Relaxed structures: Cd2HfTiO6

A uniaxial stress strained Cd2HfTiO6 along [0001]. Positive strain is tensile. The atoms and the rest of the lattice relaxed, so that the only stress is the imposed one.

Cd2HfTiO6 (R3), relaxed in HSE06 (VASP):
{"group": "R3", "cell": {"a": 5.375, "c": 14.971}, "sites": [["Cd", "3a", 0, 0, 0.1368], ["Cd", "3a", 0, 0, 0.8651], ["Hf", "3a", 0, 0, 0.651], ["O", "9b", 0.0278, 0.3047, 0.2587], ["O", "9b", 0.0516, 0.7163, 0.4075], ["Ti", "3a", 0, 0, 0.3485]]}

Cd2HfTiO6 (R3), relaxed in PBEsol (VASP):
{"group": "R3", "cell": {"a": 5.372, "c": 14.86}, "sites": [["Cd", "3a", 0, 0, 0.1367], ["Cd", "3a", 0, 0, 0.8647], ["Hf", "3a", 0, 0, 0.6504], ["O", "9b", 0.027, 0.3042, 0.2581], ["O", "9b", 0.0514, 0.7147, 0.4083], ["Ti", "3a", 0, 0, 0.3492]]}

Cd2HfTiO6 (R3), relaxed in r2SCAN (VASP):
{"group": "R3", "cell": {"a": 5.387, "c": 14.939}, "sites": [["Cd", "3a", 0, 0, 0.1369], ["Cd", "3a", 0, 0, 0.8643], ["Hf", "3a", 0, 0, 0.6505], ["O", "9b", 0.0279, 0.3052, 0.2583], ["O", "9b", 0.0521, 0.7153, 0.4082], ["Ti", "3a", 0, 0, 0.3489]]}

Cd2HfTiO6 (R3), relaxed in N12 (VASP):
{"group": "R3", "cell": {"a": 5.351, "c": 14.874}, "sites": [["Cd", "3a", 0, 0, 0.1352], ["Cd", "3a", 0, 0, 0.8624], ["Hf", "3a", 0, 0, 0.3501], ["O", "9b", 0.0032, 0.6187, 0.9258], ["O", "9b", 0.0559, 0.3607, 0.4083], ["Ti", "3a", 0, 0, 0.6502]]}

Cd2HfTiO6 (R3), -3% uniaxial strain along [0001], relaxed in HSE06 (VASP):
{"group": "R3", "cell": {"a": 5.411, "c": 14.523}, "sites": [["Cd", "3a", 0, 0, 0.1341], ["Cd", "3a", 0, 0, 0.867], ["Hf", "3a", 0, 0, 0.6499], ["O", "9b", 0.0278, 0.304, 0.2579], ["O", "9b", 0.0528, 0.717, 0.4087], ["Ti", "3a", 0, 0, 0.3492]]}

Cd2HfTiO6 (R3), -3% uniaxial strain along [0001], relaxed in PBEsol (VASP):
{"group": "R3", "cell": {"a": 5.41, "c": 14.414}, "sites": [["Cd", "3a", 0, 0, 0.1338], ["Cd", "3a", 0, 0, 0.8671], ["Hf", "3a", 0, 0, 0.6493], ["O", "9b", 0.0273, 0.3036, 0.2572], ["O", "9b", 0.0527, 0.7156, 0.4094], ["Ti", "3a", 0, 0, 0.3499]]}

Cd2HfTiO6 (R3), -3% uniaxial strain along [0001], relaxed in r2SCAN (VASP):
{"group": "R3", "cell": {"a": 5.424, "c": 14.491}, "sites": [["Cd", "3a", 0, 0, 0.134], ["Cd", "3a", 0, 0, 0.8667], ["Hf", "3a", 0, 0, 0.6494], ["O", "9b", 0.0282, 0.3046, 0.2575], ["O", "9b", 0.0533, 0.7161, 0.4093], ["Ti", "3a", 0, 0, 0.3496]]}

Cd2HfTiO6 (R3), -3% uniaxial strain along [0001], relaxed in N12 (VASP):
{"group": "R3", "cell": {"a": 5.387, "c": 14.429}, "sites": [["Cd", "3a", 0, 0, 0.1348], ["Cd", "3a", 0, 0, 0.867], ["Hf", "3a", 0, 0, 0.6488], ["O", "9b", 0.0279, 0.39, 0.9243], ["O", "9b", 0.0525, 0.7155, 0.4087], ["Ti", "3a", 0, 0, 0.3505]]}

Cd2HfTiO6 (R3), -1.5% uniaxial strain along [0001], relaxed in HSE06 (VASP):
{"group": "R3", "cell": {"a": 5.393, "c": 14.748}, "sites": [["Cd", "3a", 0, 0, 0.134], ["Cd", "3a", 0, 0, 0.8645], ["Hf", "3a", 0, 0, 0.3495], ["O", "9b", 0.0022, 0.6167, 0.9252], ["O", "9b", 0.0568, 0.3623, 0.4084], ["Ti", "3a", 0, 0, 0.6512]]}

Cd2HfTiO6 (R3), -1.5% uniaxial strain along [0001], relaxed in PBEsol (VASP):
{"group": "R3", "cell": {"a": 5.391, "c": 14.637}, "sites": [["Cd", "3a", 0, 0, 0.1342], ["Cd", "3a", 0, 0, 0.8647], ["Hf", "3a", 0, 0, 0.3501], ["O", "9b", 0.0036, 0.6181, 0.9245], ["O", "9b", 0.0566, 0.3628, 0.409], ["Ti", "3a", 0, 0, 0.6505]]}

Cd2HfTiO6 (R3), -1.5% uniaxial strain along [0001], relaxed in r2SCAN (VASP):
{"group": "R3", "cell": {"a": 5.405, "c": 14.715}, "sites": [["Cd", "3a", 0, 0, 0.1355], ["Cd", "3a", 0, 0, 0.8654], ["Hf", "3a", 0, 0, 0.65], ["O", "9b", 0.0281, 0.3049, 0.2579], ["O", "9b", 0.0527, 0.7157, 0.4087], ["Ti", "3a", 0, 0, 0.3492]]}

Cd2HfTiO6 (R3), -1.5% uniaxial strain along [0001], relaxed in N12 (VASP):
{"group": "R3", "cell": {"a": 5.369, "c": 14.652}, "sites": [["Cd", "3a", 0, 0, 0.1362], ["Cd", "3a", 0, 0, 0.8658], ["Hf", "3a", 0, 0, 0.6494], ["O", "9b", 0.0277, 0.3896, 0.9247], ["O", "9b", 0.0519, 0.7151, 0.4081], ["Ti", "3a", 0, 0, 0.3502]]}

Cd2HfTiO6 (R3), +1.5% uniaxial strain along [0001], relaxed in HSE06 (VASP):
{"group": "R3", "cell": {"a": 5.358, "c": 15.197}, "sites": [["Cd", "3a", 0, 0, 0.138], ["Cd", "3a", 0, 0, 0.8644], ["Hf", "3a", 0, 0, 0.6515], ["O", "9b", 0.0278, 0.305, 0.2591], ["O", "9b", 0.0508, 0.7158, 0.4069], ["Ti", "3a", 0, 0, 0.3481]]}

Cd2HfTiO6 (R3), +1.5% uniaxial strain along [0001], relaxed in PBEsol (VASP):
{"group": "R3", "cell": {"a": 5.354, "c": 15.082}, "sites": [["Cd", "3a", 0, 0, 0.1363], ["Cd", "3a", 0, 0, 0.8619], ["Hf", "3a", 0, 0, 0.3491], ["O", "9b", 0.0032, 0.6192, 0.9257], ["O", "9b", 0.0557, 0.3622, 0.4082], ["Ti", "3a", 0, 0, 0.6512]]}

Cd2HfTiO6 (R3), +1.5% uniaxial strain along [0001], relaxed in r2SCAN (VASP):
{"group": "R3", "cell": {"a": 5.368, "c": 15.163}, "sites": [["Cd", "3a", 0, 0, 0.1367], ["Cd", "3a", 0, 0, 0.8618], ["Hf", "3a", 0, 0, 0.349], ["O", "9b", 0.0032, 0.6186, 0.9257], ["O", "9b", 0.0556, 0.3612, 0.4079], ["Ti", "3a", 0, 0, 0.6515]]}

Cd2HfTiO6 (R3), +1.5% uniaxial strain along [0001], relaxed in N12 (VASP):
{"group": "R3", "cell": {"a": 5.333, "c": 15.098}, "sites": [["Cd", "3a", 0, 0, 0.1388], ["Cd", "3a", 0, 0, 0.8639], ["Hf", "3a", 0, 0, 0.6504], ["O", "9b", 0.027, 0.3888, 0.9255], ["O", "9b", 0.0504, 0.7141, 0.407], ["Ti", "3a", 0, 0, 0.3495]]}

Cd2HfTiO6 (R3), +3% uniaxial strain along [0001], relaxed in HSE06 (VASP):
{"group": "R3", "cell": {"a": 5.342, "c": 15.421}, "sites": [["Cd", "3a", 0, 0, 0.136], ["Cd", "3a", 0, 0, 0.861], ["Hf", "3a", 0, 0, 0.348], ["O", "9b", 0.0014, 0.6181, 0.927], ["O", "9b", 0.0557, 0.3613, 0.4072], ["Ti", "3a", 0, 0, 0.6522]]}

Cd2HfTiO6 (R3), +3% uniaxial strain along [0001], relaxed in PBEsol (VASP):
{"group": "R3", "cell": {"a": 5.336, "c": 15.305}, "sites": [["Cd", "3a", 0, 0, 0.1372], ["Cd", "3a", 0, 0, 0.8607], ["Hf", "3a", 0, 0, 0.3486], ["O", "9b", 0.003, 0.6198, 0.9262], ["O", "9b", 0.0552, 0.3619, 0.4078], ["Ti", "3a", 0, 0, 0.6515]]}

Cd2HfTiO6 (R3), +3% uniaxial strain along [0001], relaxed in r2SCAN (VASP):
{"group": "R3", "cell": {"a": 5.351, "c": 15.387}, "sites": [["Cd", "3a", 0, 0, 0.1375], ["Cd", "3a", 0, 0, 0.8606], ["Hf", "3a", 0, 0, 0.3485], ["O", "9b", 0.003, 0.6192, 0.9263], ["O", "9b", 0.0551, 0.3609, 0.4075], ["Ti", "3a", 0, 0, 0.6518]]}

Cd2HfTiO6 (R3), +3% uniaxial strain along [0001], relaxed in N12 (VASP):
{"group": "R3", "cell": {"a": 5.316, "c": 15.321}, "sites": [["Cd", "3a", 0, 0, 0.1399], ["Cd", "3a", 0, 0, 0.8633], ["Hf", "3a", 0, 0, 0.6509], ["O", "9b", 0.0267, 0.3884, 0.9258], ["O", "9b", 0.0497, 0.7136, 0.4064], ["Ti", "3a", 0, 0, 0.3492]]}

Cd2HfTiO6 (R3), +3% uniaxial strain along [0001], other dimensions held, relaxed in HSE06 (VASP):
{"group": "R3", "cell": {"a": 5.375, "c": 15.421}, "sites": [["Cd", "3a", 0, 0, 0.1388], ["Cd", "3a", 0, 0, 0.8651], ["Hf", "3a", 0, 0, 0.6521], ["O", "9b", 0.0274, 0.3895, 0.9261], ["O", "9b", 0.05, 0.7155, 0.4059], ["Ti", "3a", 0, 0, 0.3479]]}

Cd2HfTiO6 (R3), +3% uniaxial strain along [0001], other dimensions held, relaxed in PBEsol (VASP):
{"group": "R3", "cell": {"a": 5.372, "c": 15.305}, "sites": [["Cd", "3a", 0, 0, 0.1391], ["Cd", "3a", 0, 0, 0.8639], ["Hf", "3a", 0, 0, 0.6515], ["O", "9b", 0.0276, 0.3053, 0.2589], ["O", "9b", 0.0499, 0.7139, 0.4067], ["Ti", "3a", 0, 0, 0.3486]]}

Cd2HfTiO6 (R3), +3% uniaxial strain along [0001], other dimensions held, relaxed in r2SCAN (VASP):
{"group": "R3", "cell": {"a": 5.387, "c": 15.387}, "sites": [["Cd", "3a", 0, 0, 0.1365], ["Cd", "3a", 0, 0, 0.8608], ["Hf", "3a", 0, 0, 0.3484], ["O", "9b", 0.0028, 0.6188, 0.9267], ["O", "9b", 0.0555, 0.3604, 0.4075], ["Ti", "3a", 0, 0, 0.6517]]}

Cd2HfTiO6 (R3), +3% uniaxial strain along [0001], other dimensions held, relaxed in N12 (VASP):
{"group": "R3", "cell": {"a": 5.351, "c": 15.321}, "sites": [["Cd", "3a", 0, 0, 0.1356], ["Cd", "3a", 0, 0, 0.8602], ["Hf", "3a", 0, 0, 0.349], ["O", "9b", 0.0024, 0.6194, 0.9273], ["O", "9b", 0.0554, 0.3594, 0.4075], ["Ti", "3a", 0, 0, 0.6508]]}
